Relaxed structures: SnC

One point defect at a time was put into SnC: Sn-on-C antisite (site 1 of 3); C vacancy (site 2 of 3); C interstitial. The perfect cell has 36 atoms. Its lattice was held, and the atoms relaxed.

A neutral Sn-on-C antisite (site 1 of 3) in SnC (P63mc), 36-atom cell, relaxed in PBEsol (GPAW):
{"group": "P31m", "cell": {"a": 6.153, "c": 17.418}, "sites": [["C", "1a", 0, 0, 0.3739], ["C", "2b", "1/3", "2/3", 0.3745], ["C", "2b", "1/3", "2/3", 0.8764], ["C", "3c", 0, 0.3426, 0.7008], ["C", "3c", 0, 0.3433, 0.0484], ["C", "3c", 0, 0.6693, 0.5376], ["C", "3c", 0, 0.6704, 0.2114], ["Sn", "1a", 0, 0, 0.0216], ["Sn", "1a", 0, 0, 0.4966], ["Sn", "1a", 0, 0, 0.874], ["Sn", "2b", "1/3", "2/3", 0.002], ["Sn", "2b", "1/3", "2/3", 0.4984], ["Sn", "3c", 0, 0.339, 0.1718], ["Sn", "3c", 0, 0.3901, 0.8243], ["Sn", "3c", 0, 0.6674, 0.3347], ["Sn", "3c", 0, 0.6719, 0.661]]}

A neutral C vacancy (site 2 of 3) in SnC (P63mc), 36-atom cell, spin-polarized, relaxed in PBEsol (GPAW):
{"group": "P31m", "cell": {"a": 6.153, "c": 17.418}, "sites": [["C", "1a", 0, 0, 0.0414], ["C", "2b", "1/3", "2/3", 0.0402], ["C", "2b", "1/3", "2/3", 0.7071], ["C", "3c", 0, 0.3316, 0.543], ["C", "3c", 0, 0.3337, 0.208], ["C", "3c", 0, 0.6665, 0.3753], ["C", "3c", 0, 0.6681, 0.8728], ["Sn", "1a", 0, 0, 0.1665], ["Sn", "1a", 0, 0, 0.8273], ["Sn", "2b", "1/3", "2/3", 0.1659], ["Sn", "2b", "1/3", "2/3", 0.8315], ["Sn", "3c", 0, 0.3199, 0.6694], ["Sn", "3c", 0, 0.3334, 0.3337], ["Sn", "3c", 0, 0.6665, 0.5014], ["Sn", "3c", 0, 0.6684, 0.9984]]}

A neutral C interstitial in SnC (P63mc), 36-atom cell, spin-polarized, relaxed in PBEsol (GPAW):
37
Lattice="0 6.1531 0 -5.3288 -3.0766 0 0 0 17.4181" pbc="T T T"
Sn -3.534 -0.011 0.017
Sn -5.307 3.075 0.015
Sn -1.748 3.064 0.015
C -5.308 -1.035 0.726
C -3.523 2.045 0.716
C -1.748 5.124 0.716
Sn -5.295 -1.027 2.88
Sn -3.481 2.057 2.879
Sn -1.717 5.154 2.879
C -5.261 1.03 3.542
C -3.496 4.126 3.542
C -1.727 1.033 3.662
Sn -3.459 -1.994 5.681
Sn -5.214 1.046 5.681
Sn -1.691 1.053 5.871
C -5.177 3.071 6.381
C -1.686 3.179 6.381
C -3.497 0.01 6.541
Sn -5.056 3.008 8.522
Sn -1.681 3.314 8.522
Sn -3.722 -0.119 8.714
C -1.313 1.271 8.873
C -5.323 1.11 9.455
C -3.457 4.032 9.455
C -2.162 0.781 9.811
Sn -3.559 4.044 11.636
Sn -0.035 4.093 11.636
Sn -1.846 0.964 11.863
C -0.011 2.023 12.333
C -3.623 2.032 12.438
C -1.809 5.043 12.438
Sn -5.325 -1.045 14.531
Sn -3.581 2.037 14.59
Sn -1.784 5.078 14.59
C -3.559 -0.025 15.264
C -0.019 -0.009 15.27
C -1.775 3.032 15.27
